Computed properties of CaTlSbBr6 (P312)

CaTlSbBr6 was modelled from CaTlSbCl6 (P312) by replacing Cl by Br.

How was it computed?
Our DFT code relaxed the cell in r2SCAN, with our DFT code's soft PAW datasets, plane waves to 500 eV, Gaussian smearing of 0.02 eV. That geometry also served for the hybrid HSE06 (our DFT code). A copy was also relaxed with PBEsol (our DFT code).

Computing times, on virtual CPUs of a shared AMD EPYC server
Method | k-points | One run
r2SCAN (our DFT code) | 4×4×4 | 48 s on 1 CPU
PBEsol (our DFT code) | 4×4×4 | 40 s on 1 CPU
MVS (VASP) | 4×4×4 | not given
r2SCAN+SOC (our DFT code) | 4×4×4 | 68 s on 2 CPUs
ωB97X (VASP) | 2×2×2 | not given
HSE06 (our DFT code) | 2×2×2 | 47 s on 1 CPU
One run is the wall time to compute the 9-atom cell from scratch, at fixed geometry with those k-points, plus any analysis of its bands, orbitals and charges, which differs between methods.

Spin-orbit coupling is left out of the properties listed below, though the crystal holds Sb and Tl. The formation energy's elemental references include the Br2 molecule.

Where are the atoms?
The crystal is trigonal (P312). Its primitive cell in extended XYZ format, in Å:
9
Lattice="7.383 0 0 -3.6915 6.3939 0 0 0 7.1234" pbc="T T T"
Br 2.706 0.051 5.196
Br 5.986 2.318 5.196
Br 2.383 4.025 5.196
Br 5 4.025 1.927
Br 4.677 0.051 1.927
Br 1.397 2.318 1.927
Ca 0 4.263 3.562
Sb 3.692 2.131 3.562
Tl 0 0 0

What does the calculation predict?
Property | Method and value
Band gap (eV) | r2SCAN gives 2.88, HSE06 gives 3.27, PBEsol gives 2.48
Formation energy (eV/atom) | r2SCAN gives −1.411, PBEsol gives −1.275
Volume per atom (Å³) | r2SCAN gives 37.36, PBEsol gives 35.92
Bulk modulus (GPa) | PBEsol gives 15
Harmonic-mean hole mass (m_e) | r2SCAN gives 1.32, PBEsol gives 1.27

In r2SCAN the gap is indirect; the valence edge is mainly Br p; the conduction edge is mainly Sb p and Br p. ωB97X typically makes a semiconductor's gap 4.2 eV too wide. The hybrid ωB97X in the program VASP disagrees on the band gap, giving 7.31 eV. r2SCAN+SOC in our DFT code disagrees on the harmonic-mean hole mass, giving 1.71 m_e.

What is known of its stability?
At 0 K, r2SCAN finds a vibration that is very soft or unstable.